Relaxed structures: In3GaSe4

In In3GaSe4, one Ga atom in 4 was replaced by Zn, Hg or Pb. All runs used one cell of 32 atoms, in which the atoms and the lattice relaxed.

In3GaSe4 (P3m1), relaxed in r2SCAN+D3(BJ) (VASP):
{"group": "P3m1", "cell": {"a": 3.952, "c": 16.722}, "sites": [["Ga", "1c", "2/3", "1/3", 0.9174], ["In", "1b", "1/3", "2/3", 0.4179], ["In", "1b", "1/3", "2/3", 0.5843], ["In", "1c", "2/3", "1/3", 0.0736], ["Se", "1a", 0, 0, 0.1514], ["Se", "1a", 0, 0, 0.853], ["Se", "1c", "2/3", "1/3", 0.34], ["Se", "1c", "2/3", "1/3", 0.6624]]}

In3GaSe4 (P3m1), relaxed in rev-vdW-DF2 (VASP):
{"group": "P3m1", "cell": {"a": 3.987, "c": 16.626}, "sites": [["Ga", "1c", "2/3", "1/3", 0.9164], ["In", "1b", "1/3", "2/3", 0.4169], ["In", "1b", "1/3", "2/3", 0.5852], ["In", "1c", "2/3", "1/3", 0.0748], ["Se", "1a", 0, 0, 0.1545], ["Se", "1a", 0, 0, 0.8501], ["Se", "1c", "2/3", "1/3", 0.3371], ["Se", "1c", "2/3", "1/3", 0.665]]}

Zn substituting for Ga in In3GaSe4 (P3m1), 1 in 4, spin-polarized, relaxed in r2SCAN+D3(BJ) (VASP):
{"group": "P3m1", "cell": {"a": 7.939, "c": 16.377}, "sites": [["Ga", "3d", 0.0061, 0.5031, 0.915], ["In", "1a", 0, 0, 0.0677], ["In", "1b", "1/3", "2/3", 0.4173], ["In", "1b", "1/3", "2/3", 0.5874], ["In", "3d", 0.0031, 0.5015, 0.0749], ["In", "3d", 0.3338, 0.1669, 0.417], ["In", "3d", 0.334, 0.167, 0.5868], ["Se", "1a", 0, 0, 0.3387], ["Se", "1a", 0, 0, 0.665], ["Se", "1c", "2/3", "1/3", 0.1514], ["Se", "1c", "2/3", "1/3", 0.8549], ["Se", "3d", 0.0004, 0.5002, 0.3383], ["Se", "3d", 0.1651, 0.3301, 0.1529], ["Se", "3d", 0.1686, 0.3372, 0.8523], ["Se", "3d", 0.5001, 0.0002, 0.6658], ["Zn", "1a", 0, 0, 0.9085]]}

Zn substituting for Ga in In3GaSe4 (P3m1), 1 in 4, spin-polarized, relaxed in rev-vdW-DF2 (VASP):
{"group": "P3m1", "cell": {"a": 8.007, "c": 16.309}, "sites": [["Ga", "3d", 0.0062, 0.5031, 0.9148], ["In", "1a", 0, 0, 0.0681], ["In", "1b", "1/3", "2/3", 0.416], ["In", "1b", "1/3", "2/3", 0.5879], ["In", "3d", 0.0036, 0.5018, 0.0769], ["In", "3d", 0.3339, 0.167, 0.4154], ["In", "3d", 0.3341, 0.167, 0.5872], ["Se", "1a", 0, 0, 0.3356], ["Se", "1a", 0, 0, 0.6671], ["Se", "1c", "2/3", "1/3", 0.1548], ["Se", "1c", "2/3", "1/3", 0.8526], ["Se", "3d", 0.0007, 0.5003, 0.3351], ["Se", "3d", 0.1647, 0.3295, 0.1564], ["Se", "3d", 0.1687, 0.3374, 0.8496], ["Se", "3d", 0.5001, 0.0002, 0.668], ["Zn", "1a", 0, 0, 0.9076]]}

Hg substituting for Ga in In3GaSe4 (P3m1), 1 in 4, spin-polarized, relaxed in r2SCAN+D3(BJ) (VASP):
{"group": "P3m1", "cell": {"a": 7.978, "c": 16.422}, "sites": [["Ga", "3d", 0.0126, 0.5063, 0.911], ["Hg", "1a", 0, 0, 0.9266], ["In", "1a", 0, 0, 0.0881], ["In", "1b", "1/3", "2/3", 0.4169], ["In", "1b", "1/3", "2/3", 0.5867], ["In", "3d", 0.0038, 0.5019, 0.0713], ["In", "3d", 0.3334, 0.1667, 0.5865], ["In", "3d", 0.334, 0.167, 0.417], ["Se", "1a", 0, 0, 0.3395], ["Se", "1a", 0, 0, 0.6641], ["Se", "1c", "2/3", "1/3", 0.1468], ["Se", "1c", "2/3", "1/3", 0.8563], ["Se", "3d", 0.1715, 0.3429, 0.1558], ["Se", "3d", 0.1729, 0.3458, 0.847], ["Se", "3d", 0.5001, 0.0001, 0.339], ["Se", "3d", 0.5001, 0.0002, 0.6642]]}

Hg substituting for Ga in In3GaSe4 (P3m1), 1 in 4, spin-polarized, relaxed in rev-vdW-DF2 (VASP):
{"group": "P3m1", "cell": {"a": 8.044, "c": 16.351}, "sites": [["Ga", "3d", 0.0123, 0.5061, 0.9103], ["Hg", "1a", 0, 0, 0.9255], ["In", "1a", 0, 0, 0.0889], ["In", "1b", "1/3", "2/3", 0.4156], ["In", "1b", "1/3", "2/3", 0.5873], ["In", "3d", 0.004, 0.502, 0.0727], ["In", "3d", 0.3336, 0.1668, 0.5871], ["In", "3d", 0.3343, 0.1672, 0.4158], ["Se", "1a", 0, 0, 0.337], ["Se", "1a", 0, 0, 0.6664], ["Se", "1c", "2/3", "1/3", 0.1501], ["Se", "1c", "2/3", "1/3", 0.8533], ["Se", "3d", 0.1715, 0.343, 0.1591], ["Se", "3d", 0.1727, 0.3454, 0.8443], ["Se", "3d", 0.5, 0.0001, 0.6667], ["Se", "3d", 0.5001, 0.0001, 0.3359]]}

Pb substituting for Ga in In3GaSe4 (P3m1), 1 in 4, spin-polarized, relaxed in r2SCAN+D3(BJ) (VASP):
{"group": "P3m1", "cell": {"a": 8.002, "c": 16.713}, "sites": [["Ga", "3d", 0.0071, 0.5036, 0.9155], ["In", "1a", 0, 0, 0.0961], ["In", "1b", "1/3", "2/3", 0.4175], ["In", "1b", "1/3", "2/3", 0.5844], ["In", "3d", 0.0028, 0.5014, 0.0728], ["In", "3d", 0.3326, 0.1663, 0.5841], ["In", "3d", 0.3331, 0.1666, 0.4175], ["Pb", "1a", 0, 0, 0.9164], ["Se", "1a", 0, 0, 0.3408], ["Se", "1a", 0, 0, 0.6616], ["Se", "1c", "2/3", "1/3", 0.1471], ["Se", "1c", "2/3", "1/3", 0.8567], ["Se", "3d", 0.1741, 0.3482, 0.1566], ["Se", "3d", 0.182, 0.3641, 0.8449], ["Se", "3d", 0.5002, 0.0005, 0.3412], ["Se", "3d", 0.5004, 0.0009, 0.6603]]}

Pb substituting for Ga in In3GaSe4 (P3m1), 1 in 4, spin-polarized, relaxed in rev-vdW-DF2 (VASP):
{"group": "P3m1", "cell": {"a": 8.075, "c": 16.588}, "sites": [["Ga", "3d", 0.0051, 0.5025, 0.9138], ["In", "1a", 0, 0, 0.1007], ["In", "1b", "1/3", "2/3", 0.416], ["In", "1b", "1/3", "2/3", 0.5854], ["In", "3d", 0.0011, 0.5006, 0.0736], ["In", "3d", 0.3324, 0.1662, 0.5852], ["In", "3d", 0.3333, 0.1667, 0.4161], ["Pb", "1a", 0, 0, 0.9172], ["Se", "1a", 0, 0, 0.3376], ["Se", "1a", 0, 0, 0.6646], ["Se", "1c", "2/3", "1/3", 0.1511], ["Se", "1c", "2/3", "1/3", 0.8522], ["Se", "3d", 0.1754, 0.3508, 0.1598], ["Se", "3d", 0.1809, 0.3617, 0.8421], ["Se", "3d", 0.5003, 0.0007, 0.3378], ["Se", "3d", 0.5005, 0.001, 0.6633]]}
